Relaxed structures: Y5S7

In Y5S7, every S atom was replaced by O, Se or Te. Each began in the structure of Y5S7, and the atoms and the lattice relaxed within its symmetry.

Y5S7 (C2/m), relaxed in r2SCAN:
{"group": "C2/m", "cell": {"a": 12.85, "b": 3.81, "c": 11.606, "beta": 104.67}, "sites": [["S", "2d", 0, 0.5, 0.5], ["S", "4i", 0.0417, 0, 0.7852], ["S", "4i", 0.1588, 0.5, 0.0516], ["S", "4i", 0.2407, 0.5, 0.3531], ["Y", "2a", 0, 0, 0], ["Y", "4i", 0.1118, 0, 0.4214], ["Y", "4i", 0.1996, 0.5, 0.8122]]}

Y5S7 (C2/m), relaxed in PBEsol:
{"group": "C2/m", "cell": {"a": 12.693, "b": 3.767, "c": 11.455, "beta": 104.72}, "sites": [["S", "2d", 0, 0.5, 0.5], ["S", "4i", 0.041, 0, 0.7846], ["S", "4i", 0.1597, 0.5, 0.051], ["S", "4i", 0.2406, 0.5, 0.3514], ["Y", "2a", 0, 0, 0], ["Y", "4i", 0.1126, 0, 0.4216], ["Y", "4i", 0.1995, 0.5, 0.8113]]}

Y5O7 (C2/m), relaxed in PBEsol:
{"group": "C2/m", "cell": {"a": 10.931, "b": 3.232, "c": 9.448, "beta": 105.87}, "sites": [["O", "2d", 0, 0.5, 0.5], ["O", "4i", 0.0475, 0, 0.7869], ["O", "4i", 0.1579, 0.5, 0.0502], ["O", "4i", 0.2402, 0.5, 0.3563], ["Y", "2a", 0, 0, 0], ["Y", "4i", 0.109, 0, 0.4166], ["Y", "4i", 0.1971, 0.5, 0.8102]]}

Y5Se7 (C2/m), relaxed in PBEsol:
{"group": "C2/m", "cell": {"a": 13.188, "b": 3.918, "c": 12.023, "beta": 104.52}, "sites": [["Se", "2d", 0, 0.5, 0.5], ["Se", "4i", 0.0391, 0, 0.7842], ["Se", "4i", 0.1603, 0.5, 0.0502], ["Se", "4i", 0.2415, 0.5, 0.3508], ["Y", "2a", 0, 0, 0], ["Y", "4i", 0.1138, 0, 0.4224], ["Y", "4i", 0.1998, 0.5, 0.8118]]}

Y5Te7 (C2/m), relaxed in PBEsol:
{"group": "C2/m", "cell": {"a": 14.06, "b": 4.177, "c": 12.998, "beta": 104.28}, "sites": [["Te", "2d", 0, 0.5, 0.5], ["Te", "4i", 0.0363, 0, 0.7832], ["Te", "4i", 0.1613, 0.5, 0.0479], ["Te", "4i", 0.243, 0.5, 0.349], ["Y", "2a", 0, 0, 0], ["Y", "4i", 0.1168, 0, 0.4245], ["Y", "4i", 0.2004, 0.5, 0.8125]]}

Y5Se7 (C2/m), held on the lattice of Y5S7, relaxed in r2SCAN:
{"group": "C2/m", "cell": {"a": 12.851, "b": 3.81, "c": 11.606, "beta": 104.67}, "sites": [["Se", "2d", 0, 0.5, 0.5], ["Se", "4i", 0.035, 0, 0.7818], ["Se", "4i", 0.1609, 0.5, 0.0508], ["Se", "4i", 0.2408, 0.5, 0.3476], ["Y", "2a", 0, 0, 0], ["Y", "4i", 0.1164, 0, 0.4247], ["Y", "4i", 0.197, 0.5, 0.8091]]}

Y5Se7 (C2/m), held on the lattice of Y5S7, relaxed in PBEsol:
{"group": "C2/m", "cell": {"a": 12.693, "b": 3.767, "c": 11.455, "beta": 104.72}, "sites": [["Se", "2d", 0, 0.5, 0.5], ["Se", "4i", 0.0331, 0, 0.7805], ["Se", "4i", 0.1621, 0.5, 0.0504], ["Se", "4i", 0.2391, 0.5, 0.3442], ["Y", "2a", 0, 0, 0], ["Y", "4i", 0.1187, 0, 0.4269], ["Y", "4i", 0.1956, 0.5, 0.8078]]}
